Computed properties of In2CoSn (P63/mmc)

In2CoSn was derived from Mg2CoSn (P63/mmc) by replacing Mg by In.

How was it computed?
Structure relaxed by PBEsol in the program VASP. Relaxed separately: the machine-learned potential SevenNet-l3i5 and r2SCAN (VASP).

Computing times, on virtual CPUs of a shared Intel Xeon server
Method | k-points | One run
PBEsol (VASP) | 10×10×5 | 3.8 min on 2 CPUs
r2SCAN (VASP) | 10×10×5 | 3.8 min on 12 CPUs
MS-PBEl (VASP) | 10×10×5 | 11 min on 4 CPUs
SevenNet-l3i5 | n/a | under 1 s on 1 CPU
One run is the wall time to compute the 8-atom cell from scratch, at fixed geometry with those k-points, plus any analysis of its bands, orbitals and charges, which differs between methods.

A machine-learned potential finds that this structure, once disturbed, distorts and gains at least 144 meV per atom. The density of states is a broadened average over interpolated bands, and can be 20% or more from the value at the Fermi level itself. Bulk In2CoSn was computed with parallel spins. At its relaxed geometry under PBEsol, one antiparallel start ends about 40 meV per magnetic atom higher, and no other order was tried.

What does the calculation predict?
Method | Formation energy (eV/atom) | Spin moment per atom (μB) | Volume per atom (Å³) | Density of states at E_F (states/eV per atom)
PBEsol | 0.144 | 0.16 | 19.93 | 0.74
SevenNet-l3i5 | 0.125 | n/a | 20.42 | n/a
r2SCAN | n/a | 0.31 | n/a | 0.45

It has no band gap in PBEsol, and the states at the Fermi level are mainly Co d. In Quantum ESPRESSO, PBEsol converged to another spin state.

What is known of its stability?
At 0 K, SevenNet-l3i5 finds it unstable against strain. In PBEsol it is unstable against its elements.

Where are the atoms?
The crystal is hexagonal (P63/mmc). Its primitive cell in extended XYZ format, in Å:
8
Lattice="-2.3175 4.014 0 -2.3175 -4.014 0 0 0 8.5677" pbc="T T T"
In -2.317 -1.338 4.886
In -2.317 1.338 3.682
In -2.317 1.338 0.602
In -2.317 -1.338 7.966
Co -2.317 -1.338 2.142
Co -2.317 1.338 6.426
Sn 0 0 2.142
Sn 0 0 6.426